Relaxed structures: Cu2InAlO4

In Cu2InAlO4, every Al atom was replaced by Sc or Ga. Each began in the structure of Cu2InAlO4, and the atoms and the lattice relaxed within its symmetry.

Cu2InAlO4 (C2/m), relaxed in r2SCAN (our DFT code):
{"group": "C2/m", "cell": {"a": 11.521, "b": 3.053, "c": 5.414, "beta": 98.21}, "sites": [["Al", "2c", 0, 0, 0.5], ["Cu", "4i", 0.2482, 0.5, 0.7136], ["In", "2b", 0, 0.5, 0], ["O", "4i", 0.0868, 0.5, 0.6681], ["O", "4i", 0.0897, 0, 0.2307]]}

Cu2InAlO4 (C2/m), relaxed in PBEsol+U (our DFT code):
{"group": "C2/m", "cell": {"a": 11.64, "b": 3.05, "c": 5.41, "beta": 98.11}, "sites": [["Al", "2c", 0, 0, 0.5], ["Cu", "4i", 0.2481, 0.5, 0.709], ["In", "2b", 0, 0.5, 0], ["O", "4i", 0.0861, 0.5, 0.668], ["O", "4i", 0.0894, 0, 0.23]]}

Cu2InAlO4 (C2/m), relaxed in r2SCAN+rVV10 (our DFT code):
{"group": "C2/m", "cell": {"a": 11.507, "b": 3.04, "c": 5.395, "beta": 98.18}, "sites": [["Al", "2c", 0, 0, 0.5], ["Cu", "4i", 0.2481, 0.5, 0.7147], ["In", "2b", 0, 0.5, 0], ["O", "4i", 0.0868, 0.5, 0.6681], ["O", "4i", 0.0901, 0, 0.2309]]}

Cu2InAlO4 (C2/m), relaxed in LDA (CP2K):
{"group": "C2/m", "cell": {"a": 11.449, "b": 3.024, "c": 5.389, "beta": 98.08}, "sites": [["Al", "2c", 0, 0, 0.5], ["Cu", "4i", 0.2479, 0.5, 0.7071], ["In", "2b", 0, 0.5, 0], ["O", "4i", 0.0865, 0.5, 0.6669], ["O", "4i", 0.0903, 0, 0.2326]]}

Cu2InScO4 (C2/m), relaxed in r2SCAN (our DFT code):
{"group": "C2/m", "cell": {"a": 11.616, "b": 3.26, "c": 5.668, "beta": 99.55}, "sites": [["Cu", "4i", 0.2489, 0.5, 0.7377], ["In", "2b", 0, 0.5, 0], ["O", "4i", 0.0899, 0.5, 0.6888], ["O", "4i", 0.0915, 0, 0.2037], ["Sc", "2c", 0, 0, 0.5]]}

Cu2InScO4 (C2/m), relaxed in PBEsol+U (our DFT code):
{"group": "C2/m", "cell": {"a": 11.756, "b": 3.241, "c": 5.635, "beta": 99.45}, "sites": [["Cu", "4i", 0.2488, 0.5, 0.7337], ["In", "2b", 0, 0.5, 0], ["O", "4i", 0.089, 0.5, 0.687], ["O", "4i", 0.0908, 0, 0.2045], ["Sc", "2c", 0, 0, 0.5]]}

Cu2InScO4 (C2/m), relaxed in r2SCAN+rVV10 (our DFT code):
{"group": "C2/m", "cell": {"a": 11.605, "b": 3.247, "c": 5.642, "beta": 99.51}, "sites": [["Cu", "4i", 0.2489, 0.5, 0.738], ["In", "2b", 0, 0.5, 0], ["O", "4i", 0.0901, 0.5, 0.6889], ["O", "4i", 0.0917, 0, 0.2037], ["Sc", "2c", 0, 0, 0.5]]}

Cu2InScO4 (C2/m), relaxed in LDA (CP2K):
{"group": "C2/m", "cell": {"a": 11.517, "b": 3.227, "c": 5.618, "beta": 99.43}, "sites": [["Cu", "4i", 0.2487, 0.5, 0.7245], ["In", "2b", 0, 0.5, 0], ["O", "4i", 0.0896, 0.5, 0.6855], ["O", "4i", 0.0917, 0, 0.2058], ["Sc", "2c", 0, 0, 0.5]]}

Cu2InGaO4 (C2/m), relaxed in r2SCAN (our DFT code):
{"group": "C2/m", "cell": {"a": 11.615, "b": 3.127, "c": 5.465, "beta": 98.52}, "sites": [["Cu", "4i", 0.2488, 0.5, 0.7181], ["Ga", "2c", 0, 0, 0.5], ["In", "2b", 0, 0.5, 0], ["O", "4i", 0.0889, 0.5, 0.6761], ["O", "4i", 0.0907, 0, 0.2206]]}

Cu2InGaO4 (C2/m), relaxed in PBEsol+U (our DFT code):
{"group": "C2/m", "cell": {"a": 11.743, "b": 3.122, "c": 5.459, "beta": 98.4}, "sites": [["Cu", "4i", 0.2487, 0.5, 0.7117], ["Ga", "2c", 0, 0, 0.5], ["In", "2b", 0, 0.5, 0], ["O", "4i", 0.0882, 0.5, 0.6761], ["O", "4i", 0.0902, 0, 0.22]]}

Cu2InGaO4 (C2/m), relaxed in r2SCAN+rVV10 (our DFT code):
{"group": "C2/m", "cell": {"a": 11.601, "b": 3.112, "c": 5.444, "beta": 98.47}, "sites": [["Cu", "4i", 0.2487, 0.5, 0.7189], ["Ga", "2c", 0, 0, 0.5], ["In", "2b", 0, 0.5, 0], ["O", "4i", 0.089, 0.5, 0.6761], ["O", "4i", 0.0911, 0, 0.2207]]}

Cu2InGaO4 (C2/m), relaxed in LDA (CP2K):
{"group": "C2/m", "cell": {"a": 11.555, "b": 3.107, "c": 5.444, "beta": 98.51}, "sites": [["Cu", "4i", 0.2486, 0.5, 0.7114], ["Ga", "2c", 0, 0, 0.5], ["In", "2b", 0, 0.5, 0], ["O", "4i", 0.089, 0.5, 0.6757], ["O", "4i", 0.0914, 0, 0.2213]]}

Cu2InScO4 (C2/m), held on the lattice of Cu2InAlO4, relaxed in r2SCAN (our DFT code):
{"group": "C2/m", "cell": {"a": 11.522, "b": 3.053, "c": 5.413, "beta": 98.22}, "sites": [["Cu", "4i", 0.2486, 0.5, 0.7379], ["In", "2b", 0, 0.5, 0], ["O", "4i", 0.0925, 0.5, 0.688], ["O", "4i", 0.095, 0, 0.2038], ["Sc", "2c", 0, 0, 0.5]]}

Cu2InScO4 (C2/m), held on the lattice of Cu2InAlO4, relaxed in PBEsol+U (our DFT code):
{"group": "C2/m", "cell": {"a": 11.64, "b": 3.05, "c": 5.41, "beta": 98.11}, "sites": [["Cu", "4i", 0.2486, 0.5, 0.735], ["In", "2b", 0, 0.5, 0], ["O", "4i", 0.0917, 0.5, 0.6861], ["O", "4i", 0.0944, 0, 0.2043], ["Sc", "2c", 0, 0, 0.5]]}

Cu2InScO4 (C2/m), held on the lattice of Cu2InAlO4, relaxed in r2SCAN+rVV10 (our DFT code):
{"group": "C2/m", "cell": {"a": 11.506, "b": 3.04, "c": 5.395, "beta": 98.17}, "sites": [["Cu", "4i", 0.2486, 0.5, 0.7385], ["In", "2b", 0, 0.5, 0], ["O", "4i", 0.0927, 0.5, 0.6881], ["O", "4i", 0.0953, 0, 0.204], ["Sc", "2c", 0, 0, 0.5]]}

Cu2InScO4 (C2/m), held on the lattice of Cu2InAlO4, relaxed in LDA (CP2K):
{"group": "C2/m", "cell": {"a": 11.45, "b": 3.024, "c": 5.389, "beta": 98.11}, "sites": [["Cu", "4i", 0.2484, 0.5, 0.7235], ["In", "2b", 0, 0.5, 0], ["O", "4i", 0.0922, 0.5, 0.6856], ["O", "4i", 0.0954, 0, 0.2062], ["Sc", "2c", 0, 0, 0.5]]}
